Relaxed structures: MgGaAlSe2Te2

In MgGaAlSe2Te2, a fraction x of the Se atoms was replaced by S. Every composition used one cell of 7 atoms with 2 of these sites, and the atoms and the lattice relaxed.

MgGaAlSeSTe2 (P1), relaxed in PBEsol:
7
Lattice="5.8709 -0.0459 -0.0041 -0.0682 5.9383 0.0215 -2.8278 -2.7578 5.5083" pbc="T T T"
Mg 0.044 0.041 0.011
Ga 2.856 2.685 0.058
S 1.542 1.375 1.444
Te 4.329 4.189 1.609
Al 2.791 -0.023 2.737
Te -1.29 1.503 3.963
Se 1.384 -1.449 4.074

MgGaAlS2Te2 (P1), relaxed in PBEsol:
7
Lattice="5.7574 -0.0294 0.0194 -0.051 5.9457 0.0412 -2.7585 -2.751 5.4252" pbc="T T T"
Ga 2.837 2.678 0.077
S 1.503 1.356 1.42
Te 4.285 4.201 1.632
Al 2.714 -0.044 2.745
Te -1.245 1.49 3.901
S 1.418 -1.34 4.09
Mg 2.996 -2.711 5.394
